Relaxed structures: MgZnSe2

In MgZnSe2, every Se atom was replaced by O or Te. Each began in the structure of MgZnSe2, and the atoms and the lattice relaxed within its symmetry.

MgZnSe2 (R3m), relaxed in LAK (VASP):
{"group": "R3m", "cell": {"a": 4.141, "c": 20.316}, "sites": [["Mg", "3a", 0, 0, 0.5003], ["Se", "3a", 0, 0, 0.3728], ["Se", "3a", 0, 0, 0.8772], ["Zn", "3a", 0, 0, 0.9997]]}

MgZnTe2 (R3m), relaxed in PBEsol (VASP):
{"group": "R3m", "cell": {"a": 4.407, "c": 21.848}, "sites": [["Mg", "3a", 0, 0, 0.4991], ["Te", "3a", 0, 0, 0.3712], ["Te", "3a", 0, 0, 0.8796], ["Zn", "3a", 0, 0, 0.0001]]}

MgZnTe2 (R3m), relaxed in LAK (VASP):
{"group": "R3m", "cell": {"a": 4.498, "c": 22.188}, "sites": [["Mg", "3a", 0, 0, 0.5001], ["Te", "3a", 0, 0, 0.1218], ["Te", "3a", 0, 0, 0.6277], ["Zn", "3a", 0, 0, 0.0005]]}
